Relaxed structures: W3MoSe3Te5

In W3MoSe3Te5, every Mo atom was replaced by Nb, Sn or Ta. Each began in the structure of W3MoSe3Te5, and the atoms and the lattice relaxed within its symmetry.

W3NbSe3Te5 (Pm), relaxed in PBE+D3(BJ) (VASP):
{"group": "Pm", "cell": {"a": 6.261, "b": 3.403, "c": 13.001, "beta": 95.09}, "sites": [["Nb", "1b", 0.0363, 0.5, 0.5082], ["Se", "1b", 0.19, 0.5, 0.916], ["Se", "1b", 0.2772, 0.5, 0.3571], ["Se", "1b", 0.8875, 0.5, 0.1525], ["Te", "1a", 0.1728, 0, 0.6684], ["Te", "1a", 0.3796, 0, 0.1298], ["Te", "1a", 0.6742, 0, 0.8487], ["Te", "1a", 0.7576, 0, 0.3813], ["Te", "1b", 0.6645, 0.5, 0.6133], ["W", "1a", 0.394, 0, 0.4947], ["W", "1a", 0.9684, 0, 0.0175], ["W", "1b", 0.5981, 0.5, 0.003]]}

W3SnSe3Te5 (Pm), relaxed in PBE+D3(BJ) (VASP):
{"group": "Pm", "cell": {"a": 6.141, "b": 3.428, "c": 13.68, "beta": 91.89}, "sites": [["Se", "1b", 0.2295, 0.5, 0.9182], ["Se", "1b", 0.2946, 0.5, 0.3524], ["Se", "1b", 0.9052, 0.5, 0.1453], ["Sn", "1b", 0.9895, 0.5, 0.5087], ["Te", "1a", 0.1839, 0, 0.6855], ["Te", "1a", 0.3957, 0, 0.1244], ["Te", "1a", 0.7076, 0, 0.3702], ["Te", "1a", 0.7186, 0, 0.856], ["Te", "1b", 0.5964, 0.5, 0.616], ["W", "1a", 0.3542, 0, 0.4944], ["W", "1a", 0.9969, 0, 0.0169], ["W", "1b", 0.6281, 0.5, 0.0025]]}

W3TaSe3Te5 (Pm), relaxed in PBE+D3(BJ) (VASP):
{"group": "Pm", "cell": {"a": 6.256, "b": 3.4, "c": 13.057, "beta": 94.97}, "sites": [["Se", "1b", 0.1922, 0.5, 0.9165], ["Se", "1b", 0.2749, 0.5, 0.3566], ["Se", "1b", 0.8887, 0.5, 0.1523], ["Ta", "1b", 0.035, 0.5, 0.5074], ["Te", "1a", 0.171, 0, 0.6681], ["Te", "1a", 0.3808, 0, 0.1298], ["Te", "1a", 0.6767, 0, 0.8497], ["Te", "1a", 0.756, 0, 0.3814], ["Te", "1b", 0.6624, 0.5, 0.6132], ["W", "1a", 0.3921, 0, 0.4945], ["W", "1a", 0.9701, 0, 0.0179], ["W", "1b", 0.6001, 0.5, 0.0033]]}
